Relaxed structures: Ti

Films of Ti with (110) faces were cut to different thicknesses. Each has the bulk's composition, and bare surfaces. The in-plane lattice was held at the bulk's, and all atoms relaxed.

Ti (Fm-3m), relaxed in WC (SIESTA):
{"group": "Fm-3m", "cell": {"a": 4.062}, "sites": [["Ti", "4a", 0, 0, 0]]}

The (110) surface of Ti (Fm-3m), 5.7 Å film, relaxed in WC (SIESTA):
4
Lattice="2.8727 0 0 0 4.0626 0 0 0 17.2989" pbc="T T F"
Ti 1.436 2.031 6.633
Ti 0 0 7.975
Ti 1.436 2.031 9.324
Ti 0 0 10.666

The (110) surface of Ti (Fm-3m), 10.0 Å film, relaxed in PBEsol (VASP):
7
Lattice="2.8629 0 0 0 4.0488 0 0 0 21.5978" pbc="T T F"
Ti 1.431 2.024 6.628
Ti 0 0 7.947
Ti 1.431 2.024 9.357
Ti 0 0 10.799
Ti 1.431 2.024 12.241
Ti 0 0 13.651
Ti 1.431 2.024 14.97

The (110) surface of Ti (Fm-3m), 10.0 Å film, relaxed in WC (SIESTA):
7
Lattice="2.8727 0 0 0 4.0626 0 0 0 21.5978" pbc="T T F"
Ti 1.436 2.031 6.631
Ti 0 0 7.942
Ti 1.436 2.031 9.356
Ti 0 0 10.799
Ti 1.436 2.031 12.242
Ti 0 0 13.656
Ti 1.436 2.031 14.967

The (110) surface of Ti (Fm-3m), 14.3 Å film, relaxed in WC (SIESTA):
10
Lattice="2.8727 0 0 0 4.0626 0 0 0 25.8967" pbc="T T F"
Ti 1.436 2.031 6.623
Ti 0 0 7.926
Ti 1.436 2.031 9.351
Ti 0 0 10.806
Ti 1.436 2.031 12.238
Ti 0 0 13.659
Ti 1.436 2.031 15.091
Ti 0 0 16.546
Ti 1.436 2.031 17.971
Ti 0 0 19.274

The (110) surface of Ti (Fm-3m), 18.6 Å film, relaxed in PBEsol (VASP):
13
Lattice="2.8629 0 0 0 4.0488 0 0 0 30.1956" pbc="T T F"
Ti 1.431 2.024 6.617
Ti 0 0 7.927
Ti 1.431 2.024 9.349
Ti 0 0 10.805
Ti 1.431 2.024 12.226
Ti 0 0 13.656
Ti 1.431 2.024 15.098
Ti 0 0 16.539
Ti 1.431 2.024 17.969
Ti 0 0 19.391
Ti 1.431 2.024 20.847
Ti 0 0 22.269
Ti 1.431 2.024 23.578

The (110) surface of Ti (Fm-3m), 18.6 Å film, relaxed in WC (SIESTA):
13
Lattice="2.8727 0 0 0 4.0626 0 0 0 30.1956" pbc="T T F"
Ti 1.436 2.031 6.615
Ti 0 0 7.918
Ti 1.436 2.031 9.342
Ti 0 0 10.796
Ti 1.436 2.031 12.223
Ti 0 0 13.654
Ti 1.436 2.031 15.098
Ti 0 0 16.541
Ti 1.436 2.031 17.973
Ti 0 0 19.4
Ti 1.436 2.031 20.853
Ti 0 0 22.278
Ti 1.436 2.031 23.58
